Computed properties of Y2Sc3Al2N7 (Imm2)

This crystal was modelled from Y2Sc3In2N7 (Imm2; itself made from ScN by substitution) by replacing In by Al.

How was it computed?
VASP relaxed the cell in PBE, with PBE PAW potentials (N, Al, Sc_sv, Y_sv), a 520 eV cutoff, Gaussian smearing of 0.02 eV. A copy was also relaxed with the machine-learned potential PET-MAD-S 1.6+D3(BJ).

Computing times, on virtual CPUs of a shared server
Method | k-points | One run
PBE (VASP) | 8×8×8 | 3.3 min on 4 CPUs
PET-MAD-S 1.6+D3(BJ) | n/a | under 1 s on 1 CPU
One run is the wall time to compute the 14-atom cell from scratch, at fixed geometry with those k-points, plus any analysis of its bands, orbitals and charges, which differs between methods.

A machine-learned potential finds that this structure, once disturbed, distorts and gains at least 7 meV per atom.

What does the calculation predict?
Band gap (eV): PBE gives 0.45
Formation energy (eV/atom): PBE gives −1.497, PET-MAD-S 1.6+D3(BJ) gives −1.859
Volume per atom (Å³): PBE gives 11.71, PET-MAD-S 1.6+D3(BJ) gives 11.39
Harmonic-mean hole mass (m_e): PBE gives 0.39

In PBE the gap is indirect; the valence edge is mainly N p; the conduction edge is mainly Sc d and Y d. mBJ in the program VASP has no result, as it failed a test of convergence.

What is known of its stability?
At 0 K, PET-MAD-S 1.6+D3(BJ) finds it unstable, with imaginary vibration at the zone centre (down to 220i cm⁻¹).

Where are the atoms?
Orthorhombic, Imm2 (No. 44), with a = 3.167 Å, b = 4.656 Å, c = 22.229 Å
N 2b (0, 1/2, 0.0019), 2b (0, 1/2, 0.4196), 2b (1/2, 0, 0.3606), 2b (0, 1/2, 0.2888), 2b (1/2, 0, 0.2054), 2b (0, 1/2, 0.1442), 2b (1/2, 0, 0.0797)
Sc 2a (0, 0, 0.4266), 2a (0, 0, 0.7119), 2a (0, 0, 0.5753)
Y 2a (0, 0, 0.0005), 2a (0, 0, 0.2847)
Al 2a (0, 0, 0.8575), 2a (0, 0, 0.1431)